Tetragonal NiGa2Se4 from first principles

This crystal was derived from MgGa2Te4 (P-42m) by replacing Te by Se, then replacing Mg by Ni.

How was it computed?
We optimised the atoms and lattice with plane-wave PBEsol in our DFT code, keeping the symmetry. For comparison we relaxed it with the machine-learned potential PET-OMat-S, r2SCAN (our DFT code) and SCAN+rVV10 (VASP).

Computing times, on virtual CPUs of a shared AMD EPYC server
Method | k-points | One run
PBEsol (our DFT code) | 7×7×6 | 62 s on 1 CPU
r2SCAN (our DFT code) | 7×7×6 | 83 s on 1 CPU
SCAN+rVV10 (VASP) | 7×7×6 | not given
HSE06 (our DFT code) | 7×7×6 | 99 s on 12 CPUs
PET-OMat-S | n/a | under 1 s on 1 CPU
One run is the wall time to compute the 7-atom cell from scratch, at fixed geometry with those k-points, plus any analysis of its bands, orbitals and charges, which differs between methods.

SCAN+rVV10 is the meta-GGA SCAN with nonlocal correlation for dispersion forces. The density of states is a broadened average over interpolated bands, and can be 20% or more from the value at the Fermi level itself. Bulk NiGa2Se4 was computed with parallel spins. At its relaxed geometry under PBEsol, the lower of two antiparallel starts ends within 15 meV per magnetic atom, so the true order is left open.

Where are the atoms?
The crystal is tetragonal (P-42m). Its primitive cell in extended XYZ format, in Å:
7
Lattice="5.3314 0 0 0 5.3314 0 0 0 5.505" pbc="T T T"
Ni 0 0 0
Ga 2.666 0 2.752
Ga 0 2.666 2.752
Se 1.395 1.395 1.231
Se 1.395 3.936 4.274
Se 3.936 3.936 1.231
Se 3.936 1.395 4.274

What is known of its stability?
At 0 K, PBEsol finds no imaginary vibration at the zone centre, though r2SCAN finds it unstable, with imaginary vibration at the zone centre (down to 472i cm⁻¹).

What does the calculation predict?
Property | PBEsol | PET-OMat-S | r2SCAN | SCAN+rVV10
Formation energy (eV/atom) | −0.390 | −0.406 | −0.542 | −0.471
Spin moment per atom (μB) | 0.23 | n/a | 0.29 | 0.29
Volume per atom (Å³) | 22.35 | 23.93 | 23.62 | 23.16
Bulk modulus (GPa) | 44 | 39 | n/a | n/a
Density of states at E_F (states/eV per atom) | 0.62 | n/a | 0.21 | 0.18
Shear modulus (GPa) | 20 | 16 | n/a | n/a
Debye temperature from elasticity (K) | 228 | 206 | n/a | n/a

It has no band gap in PBEsol, and the states at the Fermi level are mainly Se p and Ni d.